Relaxed structures from a DFT study of Sc on Ti's site in TiO2 (I41/amd)

They can include metastable forms and reference structures, such as a clean host or a free molecule. Learned potentials proposed many of the starting structures, and made any amorphous part.

A periodic cell (O48ScTi23, charge -1), relaxed in DD-RSH-CAM:
72
Lattice="0 0 9.58 -7.5551 7.5551 0 -9.4438 -1.8888 4.79" pbc="T T T"
Ti -3.793 2.836 1.229
Ti -7.553 6.598 1.166
O -5.681 2.836 1.638
O -9.447 6.604 1.615
O -7.548 6.634 3.146
O -7.563 2.848 3.158
O -3.823 2.832 3.214
O -11.334 6.626 3.16
Ti -5.666 -0.939 3.596
Ti -9.446 2.821 3.58
Ti -5.675 2.827 3.607
Ti -9.438 6.617 3.579
O -9.438 0.943 3.883
O -5.687 0.938 4.037
O -1.904 0.955 4.025
O -13.217 4.72 4.022
O -5.683 4.725 4.024
O -9.438 4.77 3.972
O -9.446 -1.037 5.485
O -9.458 2.926 5.486
O -9.448 6.626 5.546
O -5.657 -0.947 5.564
O -13.239 2.839 5.563
O -5.661 2.836 5.57
Sc -9.445 0.945 5.986
Ti -5.653 0.941 6.022
Ti -1.882 0.953 5.987
Ti -13.222 4.722 5.987
Ti -9.446 4.735 5.953
Ti -5.664 4.725 5.986
O -3.764 0.949 6.429
O -15.108 4.712 6.412
O -11.338 4.743 6.413
O -7.555 4.734 6.404
O -7.464 0.947 6.492
O -11.426 0.952 6.493
O -1.874 0.921 7.946
O -9.446 4.691 7.936
O -5.66 4.696 7.95
O -5.614 0.936 8.001
O -13.219 4.717 7.952
O -9.44 0.939 8.092
Ti -11.328 0.942 8.397
Ti -7.57 0.943 8.398
Ti -3.771 0.947 8.397
Ti -15.114 4.722 8.381
Ti -11.327 4.72 8.381
Ti -7.559 4.711 8.369
O -7.528 -0.956 8.818
O -11.351 2.841 8.819
O -7.532 2.821 8.816
O -3.749 2.836 8.829
O -11.306 6.604 8.813
O -7.548 6.561 8.761
O -15.106 4.718 10.348
O -11.345 4.728 10.348
O -7.559 4.709 10.337
O -7.542 0.938 10.384
O -3.79 0.944 10.361
O -11.354 0.953 10.384
Ti -7.554 -0.944 10.778
Ti -11.335 2.834 10.776
Ti -7.562 2.826 10.777
Ti -11.335 6.608 10.775
O -9.437 -0.959 11.172
O -5.662 -0.947 11.209
O -13.227 2.845 11.208
O -9.453 2.853 11.174
O -7.543 -0.972 12.736
O -11.34 2.852 12.737
Ti -9.443 -0.941 13.159
Ti -13.22 2.828 13.176

A periodic cell (O48ScTi23, net moment 1 μB), relaxed in DD-RSH-CAM:
72
Lattice="0 0 9.58 -7.5551 7.5551 0 -9.4438 -1.8888 4.79" pbc="T T T"
Ti -3.799 2.839 1.236
Ti -7.55 6.585 1.202
O -9.447 6.624 1.62
O -5.691 2.838 1.657
O -7.595 2.792 3.181
O -3.828 2.838 3.218
O -11.336 6.641 3.168
O -7.553 6.653 3.151
Ti -9.453 3.037 3.54
Ti -5.66 -0.937 3.606
Ti -5.671 2.814 3.622
Ti -9.447 6.698 3.579
O -9.443 0.943 3.75
O -5.679 0.936 4.046
O -1.906 0.979 4.034
O -13.217 4.721 4.023
O -5.705 4.717 4.026
O -9.436 4.819 3.963
O -9.432 -1.042 5.442
O -9.46 2.929 5.444
O -5.658 -0.95 5.571
O -13.241 2.839 5.571
O -5.65 2.83 5.58
O -9.456 6.63 5.551
Sc -9.444 0.944 6.005
Ti -5.645 0.938 6.028
Ti -1.882 0.967 5.999
Ti -13.221 4.721 5.992
Ti -9.448 4.747 5.99
Ti -5.66 4.72 5.991
O -3.753 0.943 6.444
O -15.107 4.709 6.42
O -11.336 4.742 6.42
O -7.553 4.715 6.41
O -7.472 0.941 6.488
O -11.417 0.957 6.487
O -9.445 4.67 7.941
O -5.614 0.931 8.006
O -1.847 0.978 7.97
O -13.221 4.718 7.962
O -5.661 4.682 7.958
O -9.443 0.94 8.068
Ti -7.562 0.914 8.397
Ti -11.337 0.975 8.397
Ti -3.778 0.962 8.41
Ti -7.553 4.634 8.368
Ti -15.108 4.706 8.387
Ti -11.335 4.739 8.387
O -7.527 -0.959 8.824
O -11.352 2.846 8.824
O -7.53 2.797 8.826
O -3.757 2.84 8.837
O -7.558 6.511 8.751
O -11.284 6.614 8.816
O -7.548 4.702 10.341
O -7.566 0.93 10.389
O -3.802 0.948 10.37
O -11.331 0.96 10.388
O -15.091 4.707 10.352
O -11.36 4.737 10.351
Ti -7.546 -0.948 10.776
Ti -11.34 2.836 10.776
Ti -7.561 2.811 10.79
Ti -11.338 6.612 10.781
O -9.434 -1.033 11.158
O -5.669 -0.953 11.221
O -13.219 2.848 11.222
O -9.453 2.926 11.16
O -7.565 -0.941 12.756
O -11.321 2.823 12.756
Ti -9.436 -1.152 13.118
Ti -13.229 2.827 13.186

A periodic cell (O48ScTi23, charge +2, net moment 1 μB), relaxed in HSE06:
72
Lattice="0 0 9.58 -7.5551 7.5551 0 -9.4438 -1.8888 4.79" pbc="T T T"
Ti -3.869 2.852 1.186
Ti -7.508 6.421 1.242
O -5.697 2.84 1.642
O -9.392 6.706 1.596
O -11.303 6.666 3.146
O -7.585 2.861 3.186
O -7.528 6.617 3.2
O -3.844 2.844 3.259
Ti -5.595 -0.948 3.599
Ti -9.456 2.933 3.552
Ti -5.721 2.857 3.624
Ti -9.407 6.643 3.562
O -9.428 0.908 3.928
O -9.474 4.802 3.937
O -5.712 0.942 3.995
O -1.856 1.001 4.028
O -13.194 4.719 3.998
O -5.687 4.732 4.037
O -5.54 -0.954 5.535
O -9.33 2.999 5.49
O -13.229 2.835 5.557
O -5.723 2.827 5.572
O -9.448 6.668 5.552
O -9.217 -0.929 5.847
Ti -5.426 0.939 5.917
Ti -1.823 0.989 5.913
Sc -9.639 1.151 5.958
Ti -13.191 4.711 5.982
Ti -5.661 4.7 6.012
Ti -9.438 4.812 5.996
O -8.081 -0.338 6.07
O -15.075 4.666 6.425
O -11.314 4.704 6.409
O -7.549 4.808 6.444
O -11.493 0.962 6.477
O -3.714 0.993 6.485
O -6.227 0.955 7.508
O -1.826 0.933 8.041
O -9.426 1.031 7.989
O -13.203 4.743 7.964
O -5.674 4.732 7.986
O -9.438 4.799 7.966
Ti -11.459 1.014 8.402
Ti -3.543 0.96 8.449
Ti -15.079 4.71 8.388
Ti -11.335 4.755 8.381
Ti -7.555 4.76 8.375
Ti -7.725 0.963 8.583
O -3.859 2.815 8.8
O -11.351 2.868 8.811
O -11.391 6.657 8.775
O -7.566 -0.968 8.86
O -7.585 2.875 8.852
O -7.524 6.689 8.917
O -7.562 0.942 10.44
O -11.341 0.976 10.387
O -3.761 0.959 10.361
O -15.061 4.7 10.394
O -7.551 4.691 10.405
O -11.297 4.759 10.358
Ti -7.419 -1.038 10.76
Ti -7.57 2.809 10.812
Ti -11.344 2.868 10.789
Ti -11.285 6.624 10.768
O -9.416 -0.932 11.179
O -5.618 -0.931 11.166
O -13.228 2.833 11.201
O -9.459 2.874 11.181
O -7.492 -0.996 12.748
O -11.34 2.821 12.763
Ti -9.326 -0.872 13.013
Ti -13.232 2.853 13.173

A periodic cell (O48ScTi23, charge +2, net moment 1 μB), relaxed in DD-RSH-CAM:
72
Lattice="0 0 9.58 -7.5551 7.5551 0 -9.4438 -1.8888 4.79" pbc="T T T"
Ti -3.871 2.855 1.199
Ti -7.507 6.421 1.243
O -5.698 2.836 1.647
O -9.393 6.676 1.61
O -11.301 6.658 3.144
O -7.582 2.868 3.177
O -3.848 2.857 3.25
O -7.526 6.617 3.187
Ti -5.59 -0.952 3.598
Ti -9.448 2.929 3.551
Ti -5.712 2.863 3.623
Ti -9.404 6.638 3.565
O -9.416 0.913 3.929
O -5.689 0.944 4.002
O -1.87 0.999 4.042
O -13.189 4.72 4.012
O -5.689 4.738 4.043
O -9.458 4.805 3.953
O -5.558 -0.948 5.526
O -9.373 2.997 5.482
O -13.23 2.835 5.553
O -5.685 2.833 5.556
O -9.438 6.669 5.55
O -9.236 -0.941 5.792
Ti -5.421 0.946 5.907
Ti -1.822 0.985 5.921
Sc -9.665 1.143 5.949
Ti -13.188 4.712 5.985
Ti -5.655 4.714 6.009
Ti -9.437 4.809 5.991
O -8.123 -0.358 6.091
O -15.075 4.666 6.434
O -11.316 4.722 6.419
O -7.546 4.784 6.445
O -11.503 0.964 6.495
O -3.718 0.984 6.516
O -6.311 0.966 7.44
O -1.803 0.943 8.034
O -9.443 1.024 7.982
O -13.204 4.746 7.958
O -5.67 4.728 7.974
O -9.436 4.791 7.952
Ti -11.458 1.012 8.415
Ti -15.081 4.71 8.39
Ti -11.332 4.755 8.381
Ti -7.554 4.752 8.371
Ti -3.508 0.961 8.465
Ti -7.744 0.966 8.573
O -3.833 2.812 8.817
O -11.354 2.867 8.821
O -11.362 6.66 8.794
O -7.57 -0.961 8.87
O -7.601 2.873 8.862
O -7.522 6.678 8.914
O -11.301 4.758 10.348
O -7.559 0.946 10.424
O -11.345 0.974 10.383
O -3.741 0.957 10.366
O -15.057 4.707 10.384
O -7.541 4.692 10.389
Ti -7.427 -1.023 10.76
Ti -7.571 2.818 10.812
Ti -11.343 2.87 10.791
Ti -11.289 6.62 10.773
O -9.412 -0.933 11.19
O -5.618 -0.935 11.178
O -13.224 2.84 11.216
O -9.456 2.877 11.189
O -7.489 -0.989 12.741
O -11.336 2.83 12.754
Ti -9.314 -0.877 13.023
Ti -13.226 2.851 13.177
